Crystal record: CdHgSeTe (P3m1)

The starting structure is that of CdSe (P6_3mc), with 1/2 of the Se replaced by Te and 1/2 of the Cd replaced by Hg in one ordered arrangement.

How was it computed?
Structure relaxed by PBE in a DFT program. Also run on that structure: the hybrid HSEsol. Relaxed separately: the machine-learned potential PET-MAD-S 1.6.

Computing times, on virtual CPUs of a shared Intel Xeon (Granite Rapids) server
Method | k-points | One run
PBE | 7×7×4 | 44 s on 1 CPU
r2SCAN | 7×7×4 | 87 s on 1 CPU
HSEsol | 4×4×2 | 1.7 min on 1 CPU
PET-MAD-S 1.6 | n/a | under 1 s on 1 CPU
One run is the wall time to compute the 4-atom cell from scratch, at fixed geometry with those k-points, plus any analysis of its bands, orbitals and charges, which differs between methods.

Spin-orbit coupling is left out of the properties listed below, though the crystal holds Hg and Te.

Where are the atoms?
Trigonal, P3m1 (No. 156), with a = 4.545 Å, c = 7.446 Å
Se 1b (1/3, 2/3, 0.880)
Cd 1a (0, 0, 0.984)
Te 1a (0, 0, 0.372)
Hg 1b (1/3, 2/3, 0.515)

Cd has 3 Se at 2.74 and 1 Te at 2.88 Å; Hg has 1 Se at 2.72 and 3 Te at 2.83 Å.

What does the calculation predict?
Property | Method and value
Band gap (eV) | PBE gives 0.00, HSEsol gives 0.23
Formation energy (eV/atom) | PBE gives −0.357, PET-MAD-S 1.6 gives −0.449
Volume per atom (Å³) | PBE gives 33.30, PET-MAD-S 1.6 gives 32.30
Bulk modulus (GPa) | PBE gives 38, PET-MAD-S 1.6 gives 42
Highest TO phonon at Γ (cm⁻¹) | PBE gives 149, PET-MAD-S 1.6 gives 160

It has no band gap in PBE. The force field Stillinger-Weber disagrees on the highest TO phonon at Γ, giving 240 cm⁻¹.

What is known of its stability?
At 0 K, PBE finds no imaginary vibration at the zone centre.